Crystal record: K2MnSe2O7 (P-421m)

The starting structure is that of K2CuP2O7 (P21212), with Cu replaced by Mn, and P replaced by Se.

VASP relaxed the atoms and the lattice in PBE+U, with PBE PAW potentials (O, K_sv, Mn_pv, Se), a 520 eV cutoff, Gaussian smearing of 0.05 eV, U = 3.9 eV on Mn d and 3×3×4 k-points along the computed cell's own vectors. r2SCAN was run once at that geometry, with no U, from the same starting spins. The spins are collinear and spin–orbit coupling is left out, so no moment has an orbital part. An atom's moment is the part within a sphere round it, so the atoms' moments needn't add up to the cell's. In a test, such moments on V to Ni lay typically 0.2 to 0.4 μB from measured ordered moments. In a test, a search of spin orders like the one below ended with antiparallel spins for three in four known antiferromagnets, and with parallel ones for seven in eight ferromagnets.

Computing times, on virtual CPUs of a shared Intel Xeon server
Method | k-points | Work | Runs | Total CPU time
PBE+U (VASP) | 3×3×4 | 1 cell of 24 atoms, relaxed | 6 | 97 min
r2SCAN (VASP) | 3×3×4 | 1 cell of 24 atoms, fixed geometry | 1 | 55 min
A total includes any relaxation, mostly from another method's geometry, and further runs for band edges, spin states, other properties or references, whose cells and meshes can differ.

A machine-learned potential finds that the relaxed structure, once disturbed, distorts and gains about 87 meV per atom or more. The PBE+U formation energy is against the pure elements, each relaxed by the same method but with no U on Mn. It includes the fitted corrections of Wang et al. (2021) that the Materials Project uses: −0.687 eV for each O and −1.668 eV for each Mn. In a test on known compounds, such values lay typically 0.05 eV per atom from measured enthalpies, and over 0.18 in one case of ten. It doesn't show whether the crystal is stable against other compounds.

The crystal is tetragonal (P-421m). Its 24-atom cell in POSCAR format:
K2MnSe2O7
1.0
8.9788 0 0
0 8.9788 0
0 0 5.5873
O K Mn Se
14 4 2 4
Direct
0 0.5 0.6157
0.5 0 0.3843
0.667 0.3796 0.6695
0.167 0.1204 0.3305
0.333 0.6204 0.6695
0.833 0.8796 0.3305
0.3796 0.333 0.3305
0.8796 0.167 0.6695
0.6204 0.667 0.3305
0.1204 0.833 0.6695
0.1711 0.6711 0.2536
0.6711 0.8289 0.7464
0.8289 0.3289 0.2536
0.3289 0.1711 0.7464
0.8536 0.6464 0.0125
0.3536 0.8536 0.9875
0.1464 0.3536 0.0125
0.6464 0.1464 0.9875
0.5 0.5 0.5
0 0 0.5
0.1563 0.6563 0.5528
0.6563 0.8437 0.4472
0.8437 0.3437 0.5528
0.3437 0.1563 0.4472

Spin moments in μB, in the same order of atoms:
PBE+U: 0.00 0.00 0.01 −0.01 0.01 −0.01 0.01 −0.01 0.01 −0.01 0.00 0.00 0.00 0.00 0.00 0.00 0.00 0.00 4.58 −4.58 0.00 0.00 0.00 0.00
r2SCAN: 0.00 0.00 0.02 −0.02 0.02 −0.02 0.02 −0.02 0.02 −0.02 0.00 0.00 0.00 0.00 0.00 0.00 0.00 0.00 4.48 −4.48 0.00 0.00 0.00 0.00

Property | Method and value
Net spin moment of the 24-atom cell | PBE+U gives 0.00 μB, r2SCAN gives 0.00 μB
Formation energy | PBE+U gives −1.615 eV/atom
Volume | PBE+U gives 18.77 Å³ per atom

In PBE+U the state given has antiparallel spins that cancel, and a gap at the computed k-points. Its spins started with sizes of 5 μB on Mn. The crystal was first relaxed from a start with parallel spins, and one other pattern of signs was then tried at that geometry. That lay 3 meV per atom of Mn below the first state, so it was relaxed in its turn and is the one given. The first had parallel spins, with a net moment of 10.00 μB for this cell. So small a difference leaves the true order open. The relaxation kept the symmetry of the atoms and their starting spins. Any distortions of under 0.02 Å were then averaged out. The crystal started in the space group P21212 and ended in P-421m. That change may belong to this one state at 0 K, and need not be seen in a sample.